Trigonal Cu2SeP from first principles

Cu2SeP was derived from Ag2SeS (C2/m; itself made from NaS by substitution) by replacing S by P, then replacing Ag by Cu.

The geometry is from PBEsol (VASP, 520 eV cutoff) under symmetry constraints. Values from the machine-learned potential MACE-MPA-0 follow a separate relaxation.

Computing times, on virtual CPUs of a shared server
Method | k-points | One run
PBEsol (VASP) | 12×12×12 | 2 min on 1 CPU
MACE-MPA-0 | n/a | under 1 s on 1 CPU
One run is the wall time to compute the 4-atom cell from scratch, at fixed geometry with those k-points, plus any analysis of its bands, orbitals and charges, which differs between methods.

A machine-learned potential finds that this structure, once disturbed, distorts and gains at least 94 meV per atom. The density of states is a broadened average over interpolated bands, and can be 20% or more from the value at the Fermi level itself. The formation energy's elemental references include orthorhombic P. The Fermi velocity is from interpolated bands, which at times puts it 10 to 20% too low.

Property | Method and value
Formation energy (eV/atom) | PBEsol gives 0.038, MACE-MPA-0 gives 0.086
Volume per atom (Å³) | PBEsol gives 14.81, MACE-MPA-0 gives 15.84
Bulk modulus (GPa) | MACE-MPA-0 gives 89
Density of states at E_F (states/eV per atom) | PBEsol gives 0.53
Mean Fermi velocity (10⁵ m/s) | PBEsol gives 7.3

It has no band gap in PBEsol, and the states at the Fermi level are mainly Cu d and Se p.

At 0 K, MACE-MPA-0 finds no imaginary vibration in a supercell of 32 atoms. In PBEsol it is unstable against its elements.

The crystal is trigonal, R-3m (No. 166, hexagonal axes), with a = 3.538 Å, c = 16.396 Å. Its sites are P 3b (0, 0, 1/2); Se 3a (0, 0, 0); Cu 6c (0, 0, 0.2406).